Computed properties of TaFeIrNi (Pmmm)

This crystal was derived from VMnIrNi (Pmmm) by replacing V by Ta, then replacing Mn by Fe.

PBEsol: plane-wave DFT (VASP), gave the structure
HSE06: hybrid DFT (our DFT code), at the PBEsol geometry

Computing times, on virtual CPUs of a shared AMD EPYC server
Method | k-points | One run
PBEsol (VASP) | 10×10×11 | not given
OFR2 (VASP) | 10×10×11 | not given
r2SCAN (our DFT code) | 10×10×11 | 77 s on 1 CPU
HSE06 (our DFT code) | 8×8×9 | 2.4 min on 6 CPUs
HSE03 (our DFT code) | 8×8×9 | 2.4 min on 6 CPUs
PBEsol+DMFT (w2dynamics) | 14×14×14 | not given
One run is the wall time to compute the 4-atom cell from scratch, at fixed geometry with those k-points, plus any analysis of its bands, orbitals and charges, which differs between methods. DMFT's k-points and times are for primitive cells, which can have fewer atoms, and one run covers its bands and all the iterations of its loop.

In a related crystal, the magnetocrystalline anisotropy (positive for an easy axis) still moved with levels on about a quarter more k-points along each axis than its usual fine mesh. The anisotropy is the energy with the spins across an axis, as a mean over such directions, less that with them along it. Here that axis is the orthorhombic axis of 3.78 Å. It is the spin-orbit part alone, with no dipolar or shape energy, for a perfectly ordered crystal at 0 K, from the magnetic force theorem on a finer k-mesh than the one listed (in the first method, 17×17×18). In tests on 17 metals, PBEsol gave the measured sign for 16, but came within a factor of two for only 10. HSE06 tends to make a metal's bands too wide and its moments too large, so a GGA is often nearer to measurement. Bulk TaFeIrNi was computed with parallel spins. At its relaxed geometry under PBEsol, the lower of two antiparallel starts ends about 50 meV per magnetic atom higher, and no other order was tried.

Property | Method and value
Formation energy (eV/atom) | PBEsol gives −0.404
Spin moment per atom (μB) | PBEsol gives 0.40, HSE06 gives 0.49
Volume per atom (Å³) | PBEsol gives 13.00
Magnetocrystalline anisotropy (positive for an easy axis), in meV/atom | PBEsol gives 0.061

It has no band gap in PBEsol. It has none in HSE06 or HSE03 either. r2SCAN in our DFT code disagrees on the magnetocrystalline anisotropy (positive for an easy axis), giving −0.019 meV/atom. Dynamical mean-field theory (PBEsol+DMFT in w2dynamics; U = 6.6 eV and J = 0.82 eV on Fe d; U = 8.5 eV and J = 0.93 eV on Ni d) describes the paramagnet at 600 K. Such results depend on U and J. The paramagnet is a metal whose quasiparticles are damped, so its mass enhancement is rough. It has a mass enhancement of 2.0 and unscreened d moments of up to 1.0 μB.

At 0 K, PBEsol in our DFT code finds no imaginary vibration at the zone centre.

The crystal is orthorhombic (Pmmm). Its primitive cell in extended XYZ format, in Å:
4
Lattice="3.7261 0 0 0 3.78 0 0 0 3.6925" pbc="T T T"
Ta 0 0 0
Fe 1.863 0 1.846
Ni 0 1.89 1.846
Ir 1.863 1.89 0